Relaxed structures: ZrSiC2

In ZrSiC2, one Si atom in 7 was replaced by Al, Ga or In. All runs used one cell of 28 atoms, in which the atoms and the lattice relaxed.

Al substituting for Si in ZrSiC2 (R3m), 1 in 7, relaxed in r2SCAN (VASP):
{"group": "R3", "cell": {"a": 8.813, "c": 16.846}, "sites": [["Al", "3a", 0, 0, 0.0543], ["C", "3a", 0, 0, 0.4174], ["C", "3a", 0, 0, 0.9346], ["C", "9b", 0.0455, 0.2358, 0.6069], ["C", "9b", 0.0516, 0.2565, 0.0881], ["C", "9b", 0.1398, 0.7089, 0.4188], ["C", "9b", 0.1424, 0.714, 0.9402], ["Si", "9b", 0.0416, 0.2351, 0.7193], ["Si", "9b", 0.1452, 0.715, 0.0525], ["Zr", "3a", 0, 0, 0.5513], ["Zr", "9b", 0.0473, 0.2377, 0.2193], ["Zr", "9b", 0.1426, 0.7158, 0.5523]]}

Al substituting for Si in ZrSiC2 (R3m), 1 in 7, relaxed in PBEsol (VASP):
{"group": "R3", "cell": {"a": 8.758, "c": 16.816}, "sites": [["Al", "3a", 0, 0, 0.4838], ["C", "3a", 0, 0, 0.3635], ["C", "3a", 0, 0, 0.8459], ["C", "9b", 0.0456, 0.2357, 0.0354], ["C", "9b", 0.0518, 0.2569, 0.5169], ["C", "9b", 0.1397, 0.7087, 0.8473], ["C", "9b", 0.1421, 0.7139, 0.3688], ["Si", "9b", 0.0415, 0.2349, 0.1483], ["Si", "9b", 0.1444, 0.7141, 0.4815], ["Zr", "3a", 0, 0, 0.9791], ["Zr", "9b", 0.0472, 0.2375, 0.6474], ["Zr", "9b", 0.1426, 0.716, 0.9803]]}

Ga substituting for Si in ZrSiC2 (R3m), 1 in 7, relaxed in r2SCAN (VASP):
{"group": "R3", "cell": {"a": 8.824, "c": 16.84}, "sites": [["C", "3a", 0, 0, 0.3637], ["C", "3a", 0, 0, 0.8454], ["C", "9b", 0.0451, 0.2353, 0.0354], ["C", "9b", 0.053, 0.2625, 0.5172], ["C", "9b", 0.1393, 0.7081, 0.8473], ["C", "9b", 0.1417, 0.7135, 0.3685], ["Ga", "3a", 0, 0, 0.4855], ["Si", "9b", 0.0403, 0.2336, 0.1476], ["Si", "9b", 0.1452, 0.7139, 0.4806], ["Zr", "3a", 0, 0, 0.9794], ["Zr", "9b", 0.047, 0.2375, 0.6478], ["Zr", "9b", 0.143, 0.7163, 0.981]]}

Ga substituting for Si in ZrSiC2 (R3m), 1 in 7, relaxed in PBEsol (VASP):
{"group": "R3", "cell": {"a": 8.766, "c": 16.81}, "sites": [["C", "3a", 0, 0, 0.3646], ["C", "3a", 0, 0, 0.8454], ["C", "9b", 0.0454, 0.2354, 0.0353], ["C", "9b", 0.053, 0.2615, 0.5172], ["C", "9b", 0.1394, 0.7081, 0.8473], ["C", "9b", 0.1414, 0.7135, 0.3684], ["Ga", "3a", 0, 0, 0.4865], ["Si", "9b", 0.0405, 0.2336, 0.148], ["Si", "9b", 0.1443, 0.7131, 0.4811], ["Zr", "3a", 0, 0, 0.9788], ["Zr", "9b", 0.0469, 0.2373, 0.6472], ["Zr", "9b", 0.1431, 0.7164, 0.9804]]}

In substituting for Si in ZrSiC2 (R3m), 1 in 7, spin-polarized, relaxed in r2SCAN (VASP):
{"group": "R3", "cell": {"a": 8.886, "c": 16.887}, "sites": [["C", "3a", 0, 0, 0.1552], ["C", "3a", 0, 0, 0.6438], ["C", "9b", 0.0379, 0.8039, 0.8201], ["C", "9b", 0.0468, 0.807, 0.2983], ["C", "9b", 0.11, 0.3866, 0.1464], ["C", "9b", 0.1445, 0.4323, 0.6309], ["In", "3a", 0, 0, 0.5122], ["Si", "9b", 0.0461, 0.8142, 0.1866], ["Si", "9b", 0.1392, 0.4372, 0.5192], ["Zr", "3a", 0, 0, 0.0208], ["Zr", "9b", 0.051, 0.8083, 0.6873], ["Zr", "9b", 0.1414, 0.4279, 0.0172]]}

In substituting for Si in ZrSiC2 (R3m), 1 in 7, spin-polarized, relaxed in PBEsol (VASP):
{"group": "R3", "cell": {"a": 8.827, "c": 16.848}, "sites": [["C", "3a", 0, 0, 0.1554], ["C", "3a", 0, 0, 0.6428], ["C", "9b", 0.0376, 0.8037, 0.8201], ["C", "9b", 0.0465, 0.8065, 0.2984], ["C", "9b", 0.1107, 0.3869, 0.1464], ["C", "9b", 0.1447, 0.4323, 0.631], ["In", "3a", 0, 0, 0.5113], ["Si", "9b", 0.0445, 0.8127, 0.1861], ["Si", "9b", 0.1395, 0.4373, 0.5188], ["Zr", "3a", 0, 0, 0.0216], ["Zr", "9b", 0.0512, 0.8084, 0.6877], ["Zr", "9b", 0.1415, 0.4282, 0.0177]]}
